Relaxed structures: ZrTi3O8

A uniaxial stress strained ZrTi3O8 along [100]. Positive strain is tensile. Indices refer to the conventional cell of the ordered crystal (Cm). On the tetragonal axes of the simpler crystal in which Ti and Zr aren't told apart, [100] is of the type <101>. The atoms and the rest of the lattice relaxed, so that the only stress is the imposed one.

ZrTi3O8 (Cm), +1% uniaxial strain along [100], relaxed in PBEsol (VASP):
{"group": "Cm", "cell": {"a": 10.672, "b": 3.828, "c": 7.631, "beta": 111.16}, "sites": [["O", "2a", 0.0471, 0, 0.7654], ["O", "2a", 0.0534, 0, 0.2865], ["O", "2a", 0.2099, 0, 0.6033], ["O", "2a", 0.2111, 0, 0.1105], ["O", "2a", 0.2791, 0.5, 0.8929], ["O", "2a", 0.3018, 0.5, 0.4018], ["O", "2a", 0.4401, 0, 0.9674], ["O", "2a", 0.4575, 0, 0.4774], ["Ti", "2a", 0.0014, 0, 0.4986], ["Ti", "2a", 0.243, 0, 0.8656], ["Ti", "2a", 0.2581, 0, 0.3785], ["Zr", "2a", 0.4975, 0.5, 0.0022]]}

ZrTi3O8 (Cm), +2% uniaxial strain along [100], relaxed in PBEsol (VASP):
{"group": "Cm", "cell": {"a": 10.778, "b": 3.816, "c": 7.615, "beta": 111.49}, "sites": [["O", "2a", 0.0485, 0, 0.765], ["O", "2a", 0.0537, 0, 0.2857], ["O", "2a", 0.2089, 0, 0.6035], ["O", "2a", 0.21, 0, 0.1109], ["O", "2a", 0.2803, 0.5, 0.8971], ["O", "2a", 0.3025, 0.5, 0.4043], ["O", "2a", 0.4392, 0, 0.9618], ["O", "2a", 0.4565, 0, 0.4752], ["Ti", "2a", 0.0016, 0, 0.4973], ["Ti", "2a", 0.2431, 0, 0.8681], ["Ti", "2a", 0.258, 0, 0.3806], ["Zr", "2a", 0.4977, 0.5, 0.0005]]}

ZrTi3O8 (Cm), +3% uniaxial strain along [100], relaxed in PBEsol (VASP):
{"group": "Cm", "cell": {"a": 10.884, "b": 3.804, "c": 7.602, "beta": 111.82}, "sites": [["O", "2a", 0.05, 0, 0.7648], ["O", "2a", 0.0539, 0, 0.2849], ["O", "2a", 0.2078, 0, 0.6038], ["O", "2a", 0.209, 0, 0.1114], ["O", "2a", 0.2817, 0.5, 0.9015], ["O", "2a", 0.3032, 0.5, 0.4071], ["O", "2a", 0.4382, 0, 0.9562], ["O", "2a", 0.4555, 0, 0.4729], ["Ti", "2a", 0.0018, 0, 0.4961], ["Ti", "2a", 0.2433, 0, 0.8702], ["Ti", "2a", 0.2578, 0, 0.3823], ["Zr", "2a", 0.4978, 0.5, 0.9989]]}

ZrTi3O8 (Cm), +3% uniaxial strain along [100], other dimensions held, relaxed in PBEsol (VASP):
{"group": "Cm", "cell": {"a": 10.884, "b": 3.837, "c": 7.679, "beta": 111.46}, "sites": [["O", "2a", 0.0496, 0, 0.7664], ["O", "2a", 0.0539, 0, 0.287], ["O", "2a", 0.2082, 0, 0.6037], ["O", "2a", 0.2089, 0, 0.1121], ["O", "2a", 0.2815, 0.5, 0.8961], ["O", "2a", 0.3036, 0.5, 0.4048], ["O", "2a", 0.4389, 0, 0.9646], ["O", "2a", 0.4553, 0, 0.4752], ["Ti", "2a", 0.0013, 0, 0.4979], ["Ti", "2a", 0.2431, 0, 0.8635], ["Ti", "2a", 0.2577, 0, 0.3771], ["Zr", "2a", 0.4979, 0.5, 0.0017]]}
